Relaxed structures: Cr2OSBr2

In Cr2OSBr2, every S atom was replaced by Se or Te. Each began in the structure of Cr2OSBr2, and the atoms and the lattice relaxed within its symmetry.

Cr2OSBr2 (Pmm2), spin-polarized, unstable to distortion according to a learned potential, relaxed in rev-vdW-DF2 (VASP):
{"group": "Pmm2", "cell": {"a": 3.381, "b": 4.428, "c": 8.079}, "sites": [["Br", "1a", 0, 0, 0.6675], ["Br", "1d", 0.5, 0.5, 0.3449], ["Cr", "1b", 0, 0.5, 0.1182], ["Cr", "1c", 0.5, 0, 0.8946], ["O", "1a", 0, 0, 0.0489], ["S", "1d", 0.5, 0.5, 0.926]]}

Cr2OSeBr2 (Pmm2), held on the lattice of Cr2OSBr2, spin-polarized, relaxed in rev-vdW-DF2 (VASP):
{"group": "Pmm2", "cell": {"a": 3.381, "b": 4.428, "c": 8.077}, "sites": [["Br", "1a", 0, 0, 0.6631], ["Br", "1d", 0.5, 0.5, 0.353], ["Cr", "1b", 0, 0.5, 0.127], ["Cr", "1c", 0.5, 0, 0.8912], ["O", "1a", 0, 0, 0.0494], ["Se", "1d", 0.5, 0.5, 0.9163]]}
